Relaxed structures: SnSi3C4

Hydrostatic pressure was applied to SnSi3C4. The atoms and the lattice relaxed at each pressure.

SnSi3C4 (P-43m), at 4 GPa, relaxed in PBEsol (VASP):
{"group": "P-43m", "cell": {"a": 4.494}, "sites": [["C", "4e", 0.2313, 0.2313, 0.7687], ["Si", "3d", 0, 0, 0.5], ["Sn", "1b", 0.5, 0.5, 0.5]]}

SnSi3C4 (P-43m), at 8 GPa, relaxed in PBEsol (VASP):
{"group": "P-43m", "cell": {"a": 4.466}, "sites": [["C", "4e", 0.2311, 0.2311, 0.7689], ["Si", "3d", 0, 0, 0.5], ["Sn", "1b", 0.5, 0.5, 0.5]]}

SnSi3C4 (P-43m), at 12 GPa, relaxed in PBEsol (VASP):
{"group": "P-43m", "cell": {"a": 4.441}, "sites": [["C", "4e", 0.231, 0.231, 0.769], ["Si", "3d", 0, 0, 0.5], ["Sn", "1b", 0.5, 0.5, 0.5]]}
